Crystal record: Pt4Cu (R-3m)

The starting structure is a calculated one from the Alexandria database (agm003297176).

Method
VASP relaxed the cell in r2SCAN, with PBE PAW potentials (Cu, Pt), a 500 eV cutoff, Gaussian smearing of 0.1 eV. A copy was also relaxed with PBEsol (VASP) and the machine-learned potential PET-OMat-S.

Computing times, on virtual CPUs of a shared AMD EPYC server
Method | k-points | One run
r2SCAN (VASP) | 14×14×14 | 5.2 min on 8 CPUs
PBEsol (VASP) | 14×14×14 | 4.1 min on 2 CPUs
PET-OMat-S | n/a | under 1 s on 1 CPU
One run is the wall time to compute the 5-atom cell from scratch, at fixed geometry with those k-points, plus any analysis of its bands, orbitals and charges, which differs between methods.

The density of states is a broadened average over interpolated bands, and can be 20% or more from the value at the Fermi level itself.

Structure
Trigonal, R-3m (No. 166, hexagonal axes), with a = 2.747 Å, c = 33.693 Å
Cu 3a (0, 0, 0)
Pt 6c (0, 0, 0.2013), 6c (0, 0, 0.3954)

Properties
Formation energy (eV/atom): r2SCAN gives −0.071, PBEsol gives −0.056, PET-OMat-S gives −0.067
Volume per atom (Å³): r2SCAN gives 14.68, PBEsol gives 14.39, PET-OMat-S gives 14.94
Bulk modulus (GPa): PBEsol gives 266, PET-OMat-S gives 218
Density of states at E_F (states/eV per atom): r2SCAN gives 1.23, PBEsol gives 1.32
Shear modulus (GPa): PBEsol gives 73, PET-OMat-S gives 57
Debye temperature from elasticity (K): PBEsol gives 268, PET-OMat-S gives 238
Highest phonon at Γ (cm⁻¹): PBEsol gives 245, PET-OMat-S gives 234

It has no band gap in r2SCAN, and the states at the Fermi level are mainly Pt d.

Stability
At 0 K, PBEsol finds no imaginary vibration at the zone centre.